Trigonal Ba3Sr2Ta2Nb2O15 from first principles

Ba3Sr2Ta2Nb2O15 was built from Ba5Ta2Nb2O15 (P-3m1; itself made from Ba5Ta4O15 by substitution) by replacing 40% of the Ba by Sr in an ordered pattern.

Structure relaxed by PBEsol in our DFT code. Also run on that structure: the hybrid HSE06@PBE (GPAW). Relaxed separately: the machine-learned potential SevenNet-l3i5+D3(BJ).

Computing times, on virtual CPUs of a shared Intel Xeon (Granite Rapids) server
Method | k-points | One run
PBEsol (our DFT code) | 4×4×2 | 27 s on 1 CPU
r2SCAN (our DFT code) | 4×4×2 | 84 s on 1 CPU
HSE06@PBE (GPAW) | 2×2×1 | not given
SevenNet-l3i5+D3(BJ) | n/a | 1.2 s on 1 CPU
One run is the wall time to compute the 24-atom cell from scratch, at fixed geometry with those k-points, plus any analysis of its bands, orbitals and charges, which differs between methods.

The crystal is trigonal, P3m1 (No. 156), with a = 5.719 Å, c = 11.626 Å. Its sites are O 3d (0.3318, 0.1659, 0.3918), 3d (0.3316, 0.1658, 0.8098), 3d (0.1660, 0.3320, 0.6099), 3d (0.5001, 0.0003, 0.0010), 3d (0.1663, 0.3325, 0.1924); Nb 1a (0, 0, 0.6815), 1a (0, 0, 0.3186); Ba 1b (1/3, 2/3, 0.7877), 1b (1/3, 2/3, 0.4295), 1c (2/3, 1/3, 0.2105); Sr 1a (0, 0, 0.9996), 1c (2/3, 1/3, 0.5585); Ta 1c (2/3, 1/3, 0.8951), 1b (1/3, 2/3, 0.1040). Ta has 6 O at 1.93 to 2.06 Å; Nb has 6 O at 1.84 to 2.22 Å.

Band gap (eV): PBEsol gives 3.13, HSE06@PBE gives 4.97
Formation energy (eV/atom): PBEsol gives −3.063, SevenNet-l3i5+D3(BJ) gives −3.003
Volume per atom (Å³): PBEsol gives 13.72, SevenNet-l3i5+D3(BJ) gives 14.19
Harmonic-mean electron mass (m_e): PBEsol gives 0.784
Harmonic-mean hole mass (m_e): PBEsol gives 1.47

In PBEsol the valence edge is mainly O p; the conduction edge is mainly Ta d.

At 0 K, PBEsol finds it unstable, with imaginary vibration at the zone centre (down to 121i cm⁻¹).